Tetragonal V2Ru from first principles

V2Ru was modelled from Ta2Ru (I4/mmm) by replacing Ta by V.

r2SCAN: meta-GGA DFT (VASP), gave the structure
PBEsol: plane-wave DFT (VASP), relaxed for itself
PET-OMAD-S: machine-learned potential, relaxed for itself

Computing times, on virtual CPUs of a shared Intel Xeon server
Method | k-points | One run
r2SCAN (VASP) | 11×11×11 | 96 s on 1 CPU
PBEsol (VASP) | 11×11×11 | 31 s on 1 CPU
rMS-RPBEl (VASP) | 11×11×11 | 1.7 min on 1 CPU
revTPSS (VASP) | 11×11×11 | 4 min on 1 CPU
PET-OMAD-S | n/a | under 1 s on 1 CPU
One run is the wall time to compute the 3-atom cell from scratch, at fixed geometry with those k-points, plus any analysis of its bands, orbitals and charges, which differs between methods.

The thermal expansion is from quasi-harmonic theory to first order, for the perfect crystal. Against 74 measured crystals, r2SCAN's mean coefficient was typically 10% off, and one time in ten 30% or more. PBEsol's was no worse, at 9% and 21%. The phonons were computed in supercells, with k-meshes of their own and a smearing of 0.3 eV. The learned potential's expansion is only a rough guide: typically 10% off PBEsol's, and at times a third or more. A metal's electrons add a small part, which the learned potential leaves out. Against 8 measured crystals, r2SCAN and PBEsol were typically about a fifth too low across the c axis, and a tenth off along it. The c axis is each cell's own axis of highest symmetry.

Method | Formation energy (eV/atom) | Volume per atom (Å³) | Mean linear thermal expansion coefficient at 300 K (10⁻⁶/K) | Thermal expansion coefficient across the c axis at 300 K (10⁻⁶/K)
r2SCAN | −0.379 | 13.23 | 6.32 | 6.52
PBEsol | −0.316 | 12.96 | 6.47 | 6.75
PET-OMAD-S | n/a | 12.96 | 6.68 | 8.02

It has no band gap in r2SCAN, and the states at the Fermi level are mainly V d.

At 0 K, r2SCAN finds no imaginary vibration at the zone centre.

{"space_group": "I4/mmm (No. 139)", "abc_angstrom": [2.965, 2.965, 9.033], "angles": [90, 90, 90], "sites": [["Ru", "2a", 0, 0, 0], ["V", "4e", 0, 0, 0.331]]}